Relaxed structures: TiNbO4

In TiNbO4, every Ti atom was replaced by Al, V or Ru. Each began in the structure of TiNbO4, and the atoms and the lattice relaxed within its symmetry.

RuNbO4 (I-4m2), unstable to distortion according to a learned potential, relaxed in PBEsol (VASP):
{"group": "I-4m2", "cell": {"a": 3.966, "c": 8.958}, "sites": [["Nb", "2d", 0, 0.5, 0.75], ["O", "4e", 0, 0, 0.2332], ["O", "4f", 0, 0.5, 0.5278], ["Ru", "2a", 0, 0, 0]]}

AlNbO4 (I-4m2), held on the lattice of TiNbO4, relaxed in PBEsol (VASP):
{"group": "I-4m2", "cell": {"a": 3.902, "c": 9.564}, "sites": [["Al", "2a", 0, 0, 0], ["Nb", "2d", 0, 0.5, 0.75], ["O", "4e", 0, 0, 0.2023], ["O", "4f", 0, 0.5, 0.5422]]}
